Computed properties of AuAlS2 (P42/m)

The starting structure is a calculated one from the Open Quantum Materials Database.

The geometry is from r2SCAN (VASP, 450 eV cutoff) under symmetry constraints. Single-point runs followed with the hybrid HSE06 (VASP).

Computing times, on virtual CPUs of a shared Intel Xeon server
Method | k-points | One run
r2SCAN (VASP) | 5×5×5 | 3.1 min on 1 CPU
r2SCAN+rVV10 (VASP) | 5×5×5 | 3 min on 1 CPU
MN15-L (VASP) | 5×5×5 | 21 min on 1 CPU
DD-RSH-CAM (VASP) | 3×3×3 | 4.6 min on 2 CPUs
HSE06 (VASP) | 3×3×3 | 2.5 min on 2 CPUs
One run is the wall time to compute the 8-atom cell from scratch, at fixed geometry with those k-points, plus any analysis of its bands, orbitals and charges, which differs between methods. One run of DD-RSH-CAM (VASP) leaves out the run for its permittivity.

The formation energy's elemental references include the S8 molecule. A mobility here is the drift mobility that phonons alone allow, with no impurities, defects or alloy disorder; a Hall mobility can be 0.6 to 2 times that. It is from the Boltzmann equation at the r2SCAN geometry, with bands fitted to a separate HSE06 run and spin–orbit coupling added. The phonons and couplings are PBEsol's, as the program for them takes no meta-GGA. The phonons are adjusted to match the speeds of sound and zone-centre vibrations of r2SCAN (VASP), and PBEsol's permittivity is lowered by a rule tuned to measured ones. In tests with r2SCAN the mobility was 0.7 to 1.2 times the highest measured one for the purest crystals (Si, Ge, GaAs and InP). Across 33 crystals this ratio was typically 1.3, as it was with PBEsol, and between 0.8 and 5 in four cases out of five. A change of under about 10% can be numerical.

Tetragonal, P42/m (No. 84), with a = 5.961 Å, c = 6.024 Å
Al 2e (0, 0, 1/4)
S 4j (0.224, 0.183, 0)
Au 2c (0, 1/2, 0)

Property | Method and value
Band gap (eV) | r2SCAN gives 3.52, HSE06 gives 4.19
Formation energy (eV/atom) | r2SCAN gives −0.799
Volume per atom (Å³) | r2SCAN gives 26.76
Electron mobility at 300 K (mean over directions), in cm²/(V s) | r2SCAN gives 33.8

In r2SCAN the gap is indirect; the valence edge is mainly Au d and S p. PBEsol+D3(BJ) in the program GPAW disagrees on the volume per atom, giving 22.55 Å³.

At 0 K, r2SCAN finds no imaginary vibration at the zone centre.